Relaxed structures from a DFT study of Re on In's site in In2O3 (Ia-3)

They can include metastable forms and reference structures, such as a clean host or a free molecule. Learned potentials proposed many of the starting structures, and made any amorphous part.

A periodic cell (In31O48Re, charge +4), relaxed in r2SCAN:
80
Lattice="0 0 -10.1568 0 10.1568 0 10.1568 0 0" pbc="T T T"
Re -0.001 0.005 -10.156
In 2.581 2.931 -10.101
In 2.606 7.909 -10.147
O 8.862 8.952 -9.444
O 3.692 1.36 -9.204
O 6.512 3.763 -9.181
O 1.393 6.528 -9.177
O 9.44 1.299 -8.958
O 1.198 9.444 -8.859
O 6.528 0.982 -8.764
O 0.955 3.693 -8.798
O 8.793 6.125 -8.773
O 6.032 6.54 -8.836
O 4.025 8.77 -8.798
O 3.738 4.141 -8.711
In 5.09 2.585 -7.94
In 10.139 7.548 -7.914
In 7.907 0.013 -7.551
In 2.928 0.057 -7.579
In 2.217 5.091 -7.574
In 7.266 5.116 -7.608
In 5.039 7.606 -7.271
In 0.056 2.581 -7.228
O 1.358 0.956 -6.465
O 8.831 4.124 -6.541
O 3.729 6.061 -6.485
O 9.171 8.761 -6.531
O 6.392 9.178 -6.517
O 4.138 1.447 -6.42
O 6.06 3.674 -6.429
O 0.976 6.514 -6.398
O 8.769 1.361 -6.131
O 6.481 6.425 -6.064
O 1.446 3.739 -6.018
O 3.617 8.833 -6.036
In 5.077 -0.001 -5.082
In 2.584 2.218 -5.068
In 7.604 2.889 -5.119
In 5.077 5.078 -5.081
In 10.154 5.081 -5.082
In 7.57 7.938 -5.094
In 10.154 10.155 -5.082
In 2.549 7.266 -5.045
O 6.537 1.323 -4.126
O 3.673 3.73 -4.097
O 8.708 6.419 -4.141
O 1.383 8.793 -4.036
O 9.177 3.644 -3.767
O 6.425 4.095 -3.676
O 4.094 6.483 -3.734
O 6.016 8.709 -3.742
O 8.796 9.201 -3.695
O 3.761 0.978 -3.646
O 0.981 1.392 -3.627
O 1.322 6.033 -3.62
In 5.114 2.55 -2.892
In 10.099 7.577 -2.929
In 2.888 5.041 -2.554
In 7.937 5.066 -2.588
In 2.247 10.135 -2.616
In 7.225 10.099 -2.583
In 0.014 2.612 -2.253
In 5.065 7.571 -2.221
O 6.127 1.386 -1.365
O 1.362 4.028 -1.388
O 6.417 6.017 -1.45
O 9.2 6.462 -1.362
O 3.63 9.174 -1.399
O 8.957 0.709 -1.299
O 4.123 3.618 -1.326
O 0.725 8.862 -1.205
O 8.761 3.625 -0.986
O 3.642 6.393 -0.982
O 6.463 8.797 -0.958
O 1.295 1.202 -0.708
In 7.577 7.229 -0.059
In 7.544 2.248 -0.018
In 5.077 5.079 -0.002
In 10.155 5.077 -0.002
In 5.077 10.156 -0.003

A periodic cell (In31O48Re, charge +2, atomic moments summing to 1.9 μB), relaxed in r2SCAN:
80
Lattice="0 0 -10.1568 0 10.1568 0 10.1568 0 0" pbc="T T T"
In 7.59 2.217 -10.144
In 2.547 2.897 -10.119
O 8.818 8.935 -9.354
O 3.674 1.351 -9.202
O 6.512 3.756 -9.181
O 1.413 6.473 -9.181
O 9.3 1.334 -8.897
O 1.262 9.345 -8.858
O 0.953 3.677 -8.806
O 8.805 6.117 -8.754
O 6.043 6.534 -8.832
O 4.046 8.751 -8.808
O 6.457 0.979 -8.74
O 3.734 4.124 -8.722
In 0.009 7.596 -7.951
In 5.083 2.565 -7.949
In 2.898 0.036 -7.607
In 7.941 0.011 -7.594
In 2.204 5.085 -7.595
In 7.272 5.107 -7.615
In 0.025 2.547 -7.264
In 5.052 7.614 -7.276
O 1.35 0.957 -6.48
O 8.825 4.117 -6.532
O 3.733 6.054 -6.496
O 9.185 8.744 -6.49
O 6.408 9.183 -6.518
O 4.12 1.438 -6.42
O 6.054 3.667 -6.425
O 0.974 6.514 -6.41
O 8.75 1.353 -6.095
O 6.49 6.425 -6.058
O 1.431 3.733 -6.036
O 3.628 8.827 -6.046
In 5.077 0 -5.081
In 10.156 -0.001 -5.081
In 2.556 2.206 -5.068
In 7.611 2.886 -5.104
In 5.077 5.078 -5.081
In 10.155 5.079 -5.081
In 2.544 7.27 -5.058
In 7.597 7.95 -5.094
O 6.527 1.329 -4.115
O 3.664 3.731 -4.104
O 8.723 6.423 -4.127
O 1.404 8.803 -4.067
O 9.18 3.642 -3.752
O 0.969 1.412 -3.671
O 6.421 4.102 -3.666
O 4.1 6.489 -3.737
O 6.034 8.718 -3.742
O 8.805 9.2 -3.681
O 3.746 0.973 -3.644
O 1.329 6.04 -3.629
In 5.102 2.542 -2.885
In 10.129 7.61 -2.898
In 7.95 5.072 -2.567
In 2.213 10.145 -2.568
In 7.256 10.12 -2.555
In 2.882 5.048 -2.547
In 10.144 2.561 -2.211
In 5.071 7.591 -2.213
O 6.108 1.405 -1.353
O 1.349 4.038 -1.407
O 6.42 6.032 -1.439
O 9.202 6.48 -1.355
O 3.698 9.177 -1.422
O 8.892 0.812 -1.304
O 4.111 3.622 -1.329
O 0.856 8.821 -1.266
O 8.741 3.683 -0.982
O 3.642 6.4 -0.981
O 6.481 8.805 -0.959
O 1.338 1.22 -0.805
Re 0 0.001 -0.002
In 5.077 0 -0.003
In 5.077 5.078 -0.003
In 10.155 5.078 -0.003
In 7.607 7.26 -0.042
In 2.564 7.94 -0.018

A periodic cell (In31O48Re), relaxed in r2SCAN:
80
Lattice="0 0 -10.1568 0 10.1568 0 10.1568 0 0" pbc="T T T"
Re 0.007 0.007 -10.152
In 5.084 0.006 -10.151
In 0.006 5.085 -10.151
In 5.084 5.085 -10.15
In 7.614 2.212 -10.134
In 2.536 2.89 -10.127
O 8.831 8.9 -9.298
O 3.666 1.354 -9.197
O 6.514 3.759 -9.175
O 1.431 6.451 -9.174
O 9.302 1.334 -8.877
O 0.959 3.67 -8.803
O 6.054 6.539 -8.822
O 4.065 8.75 -8.803
O 1.273 9.314 -8.831
O 6.442 0.984 -8.724
O 3.739 4.123 -8.718
O 8.813 6.1 -8.737
In 5.087 2.562 -7.948
In 0.018 7.613 -7.944
In 2.888 0.029 -7.619
In 2.207 5.089 -7.596
In 7.28 5.104 -7.61
In 7.956 10.153 -7.602
In 0.026 2.538 -7.269
In 5.064 7.624 -7.27
O 1.354 0.96 -6.49
O 8.832 4.115 -6.524
O 3.742 6.059 -6.489
O 6.411 9.188 -6.503
O 4.121 1.439 -6.417
O 6.058 3.668 -6.414
O 0.981 6.514 -6.399
O 9.186 8.738 -6.437
O 8.749 1.355 -6.084
O 1.438 3.739 -6.036
O 6.501 6.428 -6.047
O 3.632 8.834 -6.043
In 0.007 0.006 -5.072
In 5.084 0.006 -5.072
In 2.56 2.208 -5.068
In 7.623 2.888 -5.092
In 0.006 5.085 -5.072
In 5.085 5.085 -5.072
In 2.546 7.281 -5.053
In 7.609 7.961 -5.076
O 6.536 1.335 -4.102
O 3.668 3.742 -4.098
O 8.731 6.429 -4.109
O 1.42 8.814 -4.062
O 0.982 1.431 -3.708
O 9.187 3.655 -3.745
O 6.427 4.11 -3.655
O 4.11 6.501 -3.73
O 6.048 8.731 -3.729
O 8.814 9.21 -3.655
O 3.757 0.98 -3.641
O 1.336 6.054 -3.62
In 5.104 2.546 -2.875
In 10.142 7.632 -2.876
In 2.211 0.015 -2.542
In 2.888 5.064 -2.535
In 7.961 5.081 -2.548
In 7.279 10.14 -2.526
In 10.15 2.555 -2.2
In 5.083 7.608 -2.197
O 1.355 4.069 -1.408
O 6.428 6.046 -1.426
O 3.727 9.186 -1.422
O 8.893 0.857 -1.315
O 6.101 1.419 -1.342
O 4.113 3.631 -1.323
O 9.209 6.5 -1.342
O 0.87 8.832 -1.272
O 8.738 3.719 -0.971
O 3.655 6.41 -0.97
O 6.503 8.815 -0.947
O 1.339 1.27 -0.846
In 7.632 7.279 -0.017
In 2.553 7.957 -0.014

A periodic cell (In31O48Re, atomic moments summing to 2.2 μB), relaxed in r2SCAN:
80
Lattice="0 0 -10.1568 0 10.1568 0 10.1568 0 0" pbc="T T T"
In 7.608 2.203 -10.148
In 2.531 2.882 -10.141
O 8.816 8.876 -9.274
O 3.661 1.345 -9.204
O 6.509 3.747 -9.185
O 1.425 6.441 -9.184
O 9.271 1.34 -8.878
O 0.954 3.662 -8.813
O 6.047 6.526 -8.828
O 4.068 8.741 -8.813
O 1.279 9.271 -8.819
O 6.44 0.975 -8.733
O 3.733 4.114 -8.729
O 8.809 6.087 -8.744
In 5.08 2.552 -7.957
In 0.01 7.609 -7.956
In 2.88 0.017 -7.626
In 2.201 5.081 -7.607
In 7.274 5.096 -7.619
In 7.952 10.146 -7.611
In 0.017 2.533 -7.277
In 5.059 7.616 -7.277
O 1.345 0.955 -6.498
O 8.824 4.108 -6.528
O 3.734 6.051 -6.499
O 6.408 9.182 -6.513
O 4.113 1.429 -6.425
O 6.05 3.66 -6.423
O 0.974 6.51 -6.412
O 9.18 8.73 -6.443
O 8.74 1.346 -6.089
O 6.495 6.42 -6.054
O 3.629 8.825 -6.051
O 1.429 3.734 -6.045
In 5.077 0 -5.081
In 10.155 -0.001 -5.081
In 2.551 2.202 -5.078
In 7.615 2.881 -5.099
In 5.077 5.078 -5.081
In 10.155 5.078 -5.081
In 2.539 7.275 -5.063
In 7.603 7.954 -5.083
O 6.525 1.331 -4.111
O 3.659 3.735 -4.108
O 8.725 6.422 -4.117
O 1.414 8.81 -4.072
O 0.974 1.426 -3.718
O 9.181 3.647 -3.75
O 6.42 4.105 -3.663
O 4.104 6.496 -3.738
O 6.041 8.726 -3.737
O 8.81 9.201 -3.664
O 3.746 0.975 -3.649
O 1.33 6.048 -3.633
In 5.095 2.541 -2.884
In 10.137 7.623 -2.884
In 2.202 0.01 -2.55
In 7.953 5.076 -2.555
In 2.881 5.06 -2.544
In 7.274 10.138 -2.536
In 10.145 2.548 -2.206
In 5.075 7.604 -2.205
O 1.345 4.069 -1.418
O 6.421 6.042 -1.432
O 3.715 9.181 -1.429
O 8.874 0.885 -1.343
O 6.087 1.415 -1.349
O 4.107 3.63 -1.334
O 9.2 6.494 -1.348
O 0.884 8.816 -1.284
O 8.729 3.716 -0.978
O 3.646 6.409 -0.977
O 6.494 8.811 -0.957
O 1.339 1.281 -0.888
In 5.077 0 -0.003
Re 10.156 0 -0.003
In 5.077 5.078 -0.003
In 10.155 5.078 -0.003
In 7.622 7.275 -0.021
In 2.547 7.953 -0.013

A periodic cell (In31O48Re, charge +1, atomic moments summing to 2.9 μB), relaxed in r2SCAN:
80
Lattice="0 0 -10.1568 0 10.1568 0 10.1568 0 0" pbc="T T T"
In 7.608 2.2 -10.149
In 2.533 2.883 -10.141
O 8.814 8.874 -9.274
O 3.663 1.346 -9.204
O 6.509 3.745 -9.185
O 1.423 6.443 -9.186
O 9.27 1.341 -8.876
O 0.954 3.664 -8.812
O 6.046 6.523 -8.826
O 4.069 8.741 -8.812
O 1.281 9.271 -8.818
O 6.442 0.973 -8.735
O 3.732 4.114 -8.73
O 8.808 6.086 -8.744
In 5.08 2.551 -7.959
In 0.008 7.609 -7.959
In 2.882 0.017 -7.625
In 2.199 5.081 -7.608
In 7.272 5.095 -7.618
In 7.955 10.147 -7.612
In 0.017 2.534 -7.276
In 5.06 7.616 -7.276
O 1.346 0.955 -6.495
O 8.822 4.11 -6.526
O 3.733 6.05 -6.499
O 6.41 9.182 -6.512
O 4.113 1.428 -6.426
O 6.049 3.66 -6.425
O 0.973 6.51 -6.414
O 9.182 8.732 -6.446
O 8.741 1.347 -6.088
O 6.495 6.421 -6.053
O 1.427 3.733 -6.045
O 3.632 8.823 -6.049
In -0.001 -0.001 -5.081
In 5.077 0 -5.081
In 2.551 2.2 -5.078
In 7.614 2.883 -5.098
In 5.077 5.078 -5.081
In 10.155 5.079 -5.081
In 2.54 7.273 -5.063
In 7.603 7.956 -5.084
O 6.522 1.333 -4.112
O 3.659 3.735 -4.109
O 8.726 6.423 -4.117
O 1.414 8.809 -4.073
O 0.973 1.424 -3.716
O 9.181 3.646 -3.748
O 6.421 4.106 -3.663
O 4.105 6.496 -3.738
O 6.041 8.728 -3.736
O 8.809 9.201 -3.667
O 3.744 0.974 -3.649
O 1.332 6.046 -3.636
In 5.094 2.541 -2.886
In 10.138 7.622 -2.885
In 7.955 5.075 -2.554
In 2.2 0.009 -2.55
In 2.883 5.061 -2.544
In 7.273 10.139 -2.536
In 10.146 2.547 -2.203
In 5.074 7.605 -2.203
O 6.085 1.415 -1.35
O 1.347 4.071 -1.417
O 6.422 6.042 -1.431
O 3.713 9.183 -1.427
O 8.873 0.886 -1.344
O 4.109 3.633 -1.335
O 9.2 6.492 -1.349
O 0.884 8.815 -1.285
O 8.731 3.714 -0.976
O 3.646 6.411 -0.977
O 6.491 8.81 -0.958
O 1.341 1.282 -0.888
In 5.077 0 -0.003
Re 10.156 0 -0.003
In 5.077 5.078 -0.003
In 10.155 5.078 -0.003
In 7.621 7.274 -0.02
In 2.546 7.956 -0.012

A periodic cell (In31O48Re, charge +3, atomic moments summing to 1 μB), relaxed in r2SCAN:
80
Lattice="0 0 -10.1568 0 10.1568 0 10.1568 0 0" pbc="T T T"
In 7.565 2.234 -10.129
In 2.556 2.914 -10.114
O 8.823 8.931 -9.362
O 3.675 1.359 -9.201
O 6.507 3.769 -9.177
O 1.39 6.543 -9.18
O 9.339 1.32 -8.916
O 1.181 9.463 -8.864
O 0.952 3.703 -8.804
O 8.79 6.105 -8.766
O 6.031 6.546 -8.835
O 4.003 8.762 -8.807
O 6.467 0.987 -8.745
O 3.729 4.139 -8.721
In 5.077 2.582 -7.943
In 10.118 7.563 -7.924
In 7.928 0.008 -7.587
In 2.92 0.057 -7.587
In 2.206 5.099 -7.587
In 7.26 5.115 -7.607
In 0.036 2.567 -7.254
In 5.039 7.617 -7.276
O 1.352 0.956 -6.482
O 8.823 4.123 -6.536
O 3.726 6.065 -6.491
O 9.179 8.751 -6.492
O 6.399 9.184 -6.522
O 4.127 1.45 -6.415
O 6.052 3.673 -6.425
O 0.97 6.517 -6.408
O 8.756 1.358 -6.114
O 6.481 6.43 -6.061
O 1.435 3.74 -6.032
O 3.62 8.836 -6.042
In 5.075 0.004 -5.082
In 10.152 0.004 -5.081
In 2.566 2.217 -5.068
In 7.607 2.888 -5.113
In 5.074 5.082 -5.082
In 10.152 5.083 -5.083
In 2.541 7.277 -5.051
In 7.582 7.947 -5.094
O 6.53 1.328 -4.12
O 3.668 3.733 -4.102
O 8.713 6.425 -4.132
O 1.392 8.806 -4.048
O 9.177 3.648 -3.756
O 0.97 1.412 -3.667
O 6.423 4.1 -3.672
O 4.096 6.491 -3.739
O 6.022 8.713 -3.748
O 8.797 9.208 -3.677
O 3.751 0.98 -3.641
O 1.324 6.041 -3.628
In 5.11 2.547 -2.887
In 10.113 7.597 -2.908
In 2.887 5.048 -2.557
In 7.942 5.066 -2.576
In 7.228 10.105 -2.573
In 2.223 10.154 -2.578
In 0.027 2.601 -2.24
In 5.072 7.582 -2.22
O 6.143 1.401 -1.355
O 1.358 4.056 -1.398
O 6.42 6.026 -1.443
O 9.197 6.461 -1.358
O 3.681 9.175 -1.418
O 8.964 0.703 -1.292
O 4.117 3.617 -1.328
O 0.813 8.844 -1.244
O 8.758 3.621 -0.983
O 3.642 6.392 -0.988
O 6.472 8.805 -0.961
O 1.328 1.228 -0.797
In 5.073 0.004 -0.003
Re 10.155 0.004 -0.001
In 5.076 5.081 -0.004
In 10.152 5.082 -0.003
In 7.592 7.252 -0.047
In 2.586 7.925 -0.034

A periodic cell (In31O48Re, charge +4), relaxed in r2SCAN:
80
Lattice="0 0 -10.1568 0 10.1568 0 10.1568 0 0" pbc="T T T"
O 6.51 3.73 -9.17
O 8.821 8.806 -9.17
O 1.421 6.533 -9.144
O 3.383 1.138 -8.955
O 6.029 6.507 -8.863
O 9.177 1.408 -8.835
O 0.961 3.717 -8.828
O 6.35 0.968 -8.726
O 3.732 3.995 -8.725
O 8.796 6.027 -8.742
O 4.024 8.85 -8.707
O 1.487 9.341 -8.566
In 5.142 2.577 -7.916
In 10.068 7.527 -7.893
Re 2.841 0.001 -7.619
In 7.962 -0.001 -7.62
In 2.214 5.078 -7.62
In 7.269 5.077 -7.62
In 10.069 2.628 -7.346
In 5.14 7.58 -7.326
O 1.487 0.822 -6.676
O 4.025 1.304 -6.535
O 8.795 4.127 -6.497
O 3.732 6.161 -6.514
O 6.349 9.188 -6.513
O 6.027 3.647 -6.375
O 0.96 6.438 -6.412
O 9.175 8.746 -6.404
O 3.377 9.016 -6.288
O 8.821 1.348 -6.07
O 1.422 3.624 -6.095
O 6.51 6.425 -6.07
In 5.16 0.049 -5.057
In 7.647 2.897 -5.063
In 10.148 5.045 -5.059
In 2.475 7.212 -5.053
In 7.614 7.93 -5.051
In 2.562 2.252 -5.003
In 5.111 5.123 -5.049
In 10.097 10.136 -5.006
O 6.541 1.358 -4.112
O 3.685 3.767 -4.11
O 8.742 6.409 -4.111
O 1.459 8.817 -4.128
O 0.998 1.401 -3.78
O 4.088 6.546 -3.757
O 6.028 8.741 -3.755
O 3.766 0.962 -3.716
O 9.205 3.636 -3.744
O 6.433 4.121 -3.65
O 1.327 6.024 -3.643
O 8.811 9.156 -3.62
In 5.119 2.568 -2.876
In 0.004 7.598 -2.87
In 2.234 -0.001 -2.542
In 2.883 5.078 -2.541
In 7.977 5.078 -2.541
In 7.278 10.156 -2.54
In 0.004 2.556 -2.213
In 5.118 7.588 -2.206
O 8.811 0.998 -1.462
O 1.327 4.131 -1.44
O 6.433 6.035 -1.433
O 3.765 9.193 -1.369
O 6.028 1.414 -1.328
O 4.089 3.611 -1.326
O 9.204 6.519 -1.339
O 0.998 8.754 -1.304
O 1.46 1.338 -0.955
O 8.743 3.746 -0.974
O 3.686 6.388 -0.973
O 6.54 8.797 -0.969
In 10.098 0.019 -0.077
In 2.563 7.903 -0.081
In 7.616 2.225 -0.032
In 2.476 2.944 -0.031
In 5.111 5.032 -0.034
In 10.148 5.11 -0.024
In 7.647 7.257 -0.02
In 5.158 10.108 -0.026

A periodic cell (In31O48Re, charge +2, atomic moments summing to 1.9 μB), relaxed in r2SCAN:
80
Lattice="0 0 -10.1568 0 10.1568 0 10.1568 0 0" pbc="T T T"
O 6.498 3.732 -9.177
O 1.418 6.472 -9.17
O 8.791 8.813 -9.184
O 3.5 1.192 -9.024
O 9.186 1.417 -8.823
O 0.961 3.681 -8.819
O 6.027 6.511 -8.844
O 6.389 0.973 -8.732
O 3.732 4.041 -8.727
O 8.8 6.043 -8.736
O 4.054 8.825 -8.746
O 1.447 9.274 -8.637
In 5.106 2.548 -7.932
In 10.124 7.582 -7.936
In 7.963 0 -7.62
In 2.2 5.078 -7.62
In 7.268 5.077 -7.619
Re 2.87 10.155 -7.62
In 10.127 2.571 -7.302
In 5.105 7.608 -7.308
O 1.447 0.884 -6.6
O 4.055 1.33 -6.496
O 8.801 4.112 -6.504
O 3.732 6.115 -6.512
O 6.388 9.183 -6.508
O 6.027 3.644 -6.394
O 0.961 6.475 -6.421
O 9.184 8.739 -6.417
O 3.499 8.964 -6.217
O 8.791 1.341 -6.056
O 1.42 3.685 -6.069
O 6.498 6.423 -6.063
In 5.114 0.022 -5.073
In 2.553 2.211 -5.055
In 7.634 2.887 -5.072
In 5.088 5.104 -5.065
In 10.149 5.062 -5.073
In 2.5 7.253 -5.083
In 7.618 7.946 -5.069
In 10.144 10.138 -5.055
O 6.521 1.348 -4.115
O 3.665 3.751 -4.114
O 8.734 6.415 -4.112
O 1.449 8.813 -4.114
O 0.984 1.408 -3.767
O 4.089 6.537 -3.757
O 6.032 8.736 -3.751
O 3.755 0.968 -3.683
O 9.195 3.646 -3.741
O 6.422 4.116 -3.653
O 1.332 6.038 -3.655
O 8.817 9.173 -3.643
In 5.095 2.553 -2.882
In 0.003 7.608 -2.874
In 2.22 0 -2.542
In 7.279 -0.001 -2.542
In 2.873 5.077 -2.542
In 7.967 5.078 -2.542
In 0.003 2.547 -2.21
In 5.095 7.602 -2.201
O 8.816 0.983 -1.44
O 1.332 4.117 -1.428
O 6.423 6.039 -1.43
O 3.754 9.187 -1.402
O 6.032 1.419 -1.332
O 4.089 3.618 -1.325
O 9.194 6.51 -1.342
O 0.983 8.747 -1.316
O 1.45 1.342 -0.967
O 8.735 3.741 -0.972
O 3.665 6.403 -0.97
O 6.521 8.807 -0.967
In 10.142 0.018 -0.029
In 7.618 2.21 -0.014
In 2.5 2.902 0.001
In 5.089 5.051 -0.018
In 10.149 5.093 -0.01
In 7.633 7.268 -0.01
In 2.553 7.942 -0.03
In 5.113 10.134 -0.011

A periodic cell (In31O48Re, charge +3, atomic moments summing to 1 μB), relaxed in r2SCAN:
80
Lattice="0 0 -10.1568 0 10.1568 0 10.1568 0 0" pbc="T T T"
O 6.504 3.723 -9.168
O 1.419 6.484 -9.158
O 8.803 8.806 -9.177
O 3.364 1.154 -8.957
O 6.035 6.495 -8.857
O 9.181 1.407 -8.824
O 0.958 3.691 -8.821
O 6.36 0.966 -8.725
O 3.733 3.998 -8.72
O 8.8 6.032 -8.737
O 4.066 8.827 -8.738
O 1.482 9.278 -8.626
In 5.133 2.561 -7.905
In 10.101 7.553 -7.919
In 2.206 5.075 -7.618
In 7.274 5.074 -7.618
Re 2.84 10.153 -7.618
In 7.963 10.152 -7.618
In 10.101 2.595 -7.316
In 5.132 7.588 -7.331
O 1.482 0.875 -6.611
O 4.065 1.322 -6.5
O 8.8 4.115 -6.498
O 3.733 6.151 -6.515
O 6.359 9.182 -6.511
O 6.034 3.653 -6.377
O 0.957 6.457 -6.415
O 9.181 8.741 -6.412
O 3.361 8.995 -6.281
O 8.803 1.342 -6.06
O 1.42 3.666 -6.077
O 6.504 6.425 -6.068
In 5.15 0.051 -5.067
In 7.644 2.894 -5.062
In 5.101 5.116 -5.053
In 10.148 5.052 -5.065
In 2.477 7.221 -5.062
In 7.617 7.936 -5.06
In 2.562 2.228 -5.036
In 10.124 10.136 -5.03
O 6.54 1.355 -4.103
O 3.676 3.757 -4.11
O 8.736 6.41 -4.11
O 1.456 8.812 -4.119
O 0.994 1.402 -3.77
O 4.085 6.54 -3.757
O 6.025 8.74 -3.758
O 3.766 0.958 -3.697
O 9.201 3.64 -3.74
O 6.426 4.117 -3.647
O 1.326 6.027 -3.643
O 8.814 9.163 -3.633
In 5.106 2.557 -2.874
In 0.003 7.603 -2.868
In 2.877 5.074 -2.539
In 7.973 5.073 -2.54
In 2.231 10.152 -2.54
In 7.282 10.152 -2.539
In 0.003 2.545 -2.212
In 5.105 7.592 -2.204
O 8.814 0.986 -1.446
O 1.326 4.12 -1.436
O 6.426 6.032 -1.433
O 3.765 9.19 -1.383
O 6.025 1.407 -1.321
O 4.085 3.608 -1.321
O 9.2 6.508 -1.34
O 0.993 8.745 -1.31
O 1.456 1.335 -0.96
O 8.738 3.738 -0.97
O 3.677 6.391 -0.969
O 6.54 8.792 -0.975
In 10.124 0.012 -0.05
In 7.617 2.213 -0.02
In 2.478 2.926 -0.017
In 5.101 5.033 -0.025
In 10.148 5.096 -0.015
In 7.644 7.253 -0.016
In 2.563 7.92 -0.043
In 5.15 10.097 -0.012

A periodic cell (In63O96Re, charge +4), relaxed in r2SCAN:
160
Lattice="-10.1568 -10.1568 0 -10.1568 0 -10.1568 0 -10.1568 -10.1568" pbc="T T T"
O -11.486 -11.514 -19.331
O -14.276 -13.83 -18.978
O -16.588 -16.352 -18.893
In -13.047 -15.238 -17.765
In -12.348 -10.157 -17.774
In -10.246 -7.534 -17.488
In -15.246 -12.697 -17.445
O -8.667 -9.327 -16.837
O -16.285 -19.008 -16.697
O -16.575 -14.3 -16.675
O -13.876 -11.134 -16.663
O -11.104 -11.564 -16.564
O -14.281 -16.686 -16.535
O -18.909 -16.689 -16.243
O -13.816 -13.899 -16.216
O -11.488 -8.799 -16.217
In -15.158 -20.261 -15.204
In -12.675 -17.424 -15.223
In -15.222 -15.211 -15.22
In -17.781 -13.04 -15.243
In -12.714 -12.37 -15.226
In -10.21 -10.177 -15.176
In -7.604 -7.91 -15.167
In -10.161 -5.083 -15.222
O -16.639 -16.569 -14.261
O -11.58 -13.897 -14.272
O -8.697 -11.486 -14.315
O -13.794 -8.817 -14.277
O -13.795 -18.953 -14.25
O -9.172 -8.75 -13.958
O -11.129 -16.664 -13.892
O -16.216 -13.809 -13.895
O -14.27 -11.573 -13.894
O -6.409 -9.195 -13.884
O -11.116 -6.518 -13.902
O -13.89 -16.196 -13.809
O -18.972 -14.274 -13.814
O -8.838 -14.279 -13.792
O -11.502 -11.149 -13.794
In -15.206 -17.748 -13.015
In -10.162 -12.709 -13.03
In -17.435 -15.236 -12.696
In -12.351 -15.236 -12.696
In -7.943 -10.169 -12.696
In -2.881 -10.165 -12.681
In -13.04 -10.149 -12.71
In -12.353 -5.079 -12.695
In -10.161 -17.76 -12.362
In -15.205 -12.724 -12.377
In -10.157 -7.614 -12.358
In -5.078 -12.697 -12.341
O -11.5 -19.321 -11.598
O -8.836 -16.191 -11.6
O -13.889 -14.275 -11.582
O -6.407 -11.125 -11.593
O -11.505 -9.181 -11.597
O -8.816 -6.038 -11.578
O -11.129 -13.807 -11.501
O -9.181 -11.577 -11.52
O -16.564 -11.12 -11.51
O -14.29 -8.736 -11.48
O -4.112 -8.74 -11.497
O -6.06 -6.508 -11.497
O -11.115 -3.639 -11.489
O -19.327 -11.562 -11.435
O -8.736 -8.811 -11.162
O -11.58 -16.574 -11.12
O -16.638 -13.904 -11.131
O -6.504 -13.916 -11.125
O -13.796 -11.518 -11.141
O -3.637 -11.496 -11.115
O -11.583 -6.41 -11.136
In -10.208 -20.293 -10.215
In -7.68 -17.375 -10.192
In -15.221 -15.261 -10.173
In -10.169 -15.207 -10.167
In -12.674 -13.046 -10.169
In -17.76 -12.404 -10.226
In -7.619 -12.354 -10.157
In -15.159 -10.21 -10.188
In -10.166 -10.158 -10.166
In -12.692 -7.945 -10.177
In -2.556 -7.944 -10.166
In -15.23 -5.095 -10.169
In -10.16 -5.073 -10.169
In -12.698 -2.887 -10.162
In -5.082 -10.153 -10.144
In -7.624 -7.274 -10.149
O -8.722 -13.901 -9.183
O -11.606 -11.486 -9.18
O -6.506 -8.804 -9.181
O -13.809 -6.428 -9.178
O -3.657 -6.414 -9.176
O -8.75 -3.625 -9.148
O -16.936 -9.028 -8.955
O -14.282 -13.784 -8.857
O -9.202 -16.637 -8.826
O -6.055 -11.578 -8.823
O -0.948 -8.751 -8.827
O -11.17 -8.726 -8.823
O -9.19 -6.462 -8.817
O -11.505 -14.259 -8.726
O -16.285 -11.462 -8.697
O -8.834 -11.127 -8.74
O -13.992 -9.194 -8.726
O -3.719 -9.18 -8.73
O -6.418 -6.015 -8.717
O -11.516 -4.132 -8.742
O -8.666 -0.828 -8.557
In -10.161 -12.696 -7.95
In -15.174 -7.584 -7.924
In -5.087 -7.617 -7.947
In -10.246 -2.623 -7.904
In -7.954 -15.244 -7.626
Re -17.48 -10.156 -7.618
In -12.366 -10.157 -7.617
In -7.291 -10.156 -7.619
In -7.953 -5.07 -7.609
In -2.89 -5.074 -7.627
In -10.161 -7.619 -7.286
In -5.018 -2.573 -7.312
O -13.994 -11.12 -6.511
O -8.834 -9.187 -6.496
O -11.506 -6.055 -6.509
O -1.36 -6.025 -6.493
O -6.431 -3.961 -6.5
O -9.191 -13.85 -6.417
O -11.17 -11.588 -6.412
O -6.056 -8.736 -6.414
O -4.119 -6.481 -6.414
O -9.202 -3.677 -6.409
O -6.782 -1.13 -6.283
O -6.508 -11.51 -6.056
O -11.607 -8.829 -6.054
O -8.723 -6.412 -6.052
O -3.652 -3.728 -6.057
In -12.691 -12.369 -5.058
In -10.166 -10.155 -5.07
In -5.083 -10.161 -5.092
In -7.619 -7.959 -5.079
In -2.543 -7.268 -5.074
In -10.171 -5.107 -5.069
In -5.073 -5.061 -5.066
In -7.681 -2.939 -5.043
O -8.735 -11.502 -4.073
O -6.503 -6.397 -4.111
O -1.426 -3.747 -4.098
O -6.065 -3.613 -3.758
O -4.131 -1.42 -3.755
O -9.181 -8.736 -3.715
O -11.504 -11.132 -3.638
O -6.407 -9.188 -3.644
O -3.741 -6.044 -3.649
In -10.157 -12.698 -2.876
In -5.077 -7.615 -2.895
In -7.941 -10.145 -2.541
In -7.274 -5.078 -2.54
O -3.74 -4.111 -1.429
O -6.064 -6.543 -1.322
O -8.696 -8.826 -0.922
